Relaxed structures: MgCuAl4O8

A uniaxial stress strained MgCuAl4O8 along [001]. Positive strain is tensile. The atoms and the rest of the lattice relaxed, so that the only stress is the imposed one.

MgCuAl4O8 (F-43m), -2% uniaxial strain along [001], spin-polarized, relaxed in PBEsol (VASP):
{"group": "I-4m2", "cell": {"a": 5.773, "c": 7.935}, "sites": [["Al", "8i", 0, 0.2525, 0.8742], ["Cu", "2c", 0, 0.5, 0.25], ["Mg", "2b", 0, 0, 0.5], ["O", "8i", 0, 0.2183, 0.1144], ["O", "8i", 0, 0.2798, 0.6358]]}

MgCuAl4O8 (F-43m), -1% uniaxial strain along [001], spin-polarized, relaxed in PBEsol (VASP):
{"group": "I-4m2", "cell": {"a": 5.749, "c": 8.016}, "sites": [["Al", "8i", 0, 0.2523, 0.8741], ["Cu", "2c", 0, 0.5, 0.25], ["Mg", "2b", 0, 0, 0.5], ["O", "8i", 0, 0.22, 0.1126], ["O", "8i", 0, 0.2785, 0.6372]]}

MgCuAl4O8 (F-43m), +1% uniaxial strain along [001], spin-polarized, relaxed in PBEsol (VASP):
{"group": "I-4m2", "cell": {"a": 5.702, "c": 8.178}, "sites": [["Al", "8i", 0, 0.2521, 0.8738], ["Cu", "2c", 0, 0.5, 0.25], ["Mg", "2b", 0, 0, 0.5], ["O", "8i", 0, 0.2233, 0.1092], ["O", "8i", 0, 0.276, 0.6399]]}

MgCuAl4O8 (F-43m), +2% uniaxial strain along [001], spin-polarized, relaxed in PBEsol (VASP):
{"group": "I-4m2", "cell": {"a": 5.68, "c": 8.259}, "sites": [["Al", "8i", 0, 0.252, 0.8737], ["Cu", "2c", 0, 0.5, 0.25], ["Mg", "2b", 0, 0, 0.5], ["O", "8i", 0, 0.2248, 0.1077], ["O", "8i", 0, 0.2748, 0.6411]]}

MgCuAl4O8 (F-43m), +2% uniaxial strain along [001], other dimensions held, spin-polarized, relaxed in PBEsol (VASP):
{"group": "I-4m2", "cell": {"a": 5.725, "c": 8.259}, "sites": [["Al", "8i", 0, 0.2521, 0.8737], ["Cu", "2c", 0, 0.5, 0.25], ["Mg", "2b", 0, 0, 0.5], ["O", "8i", 0, 0.2234, 0.1085], ["O", "8i", 0, 0.276, 0.6405]]}
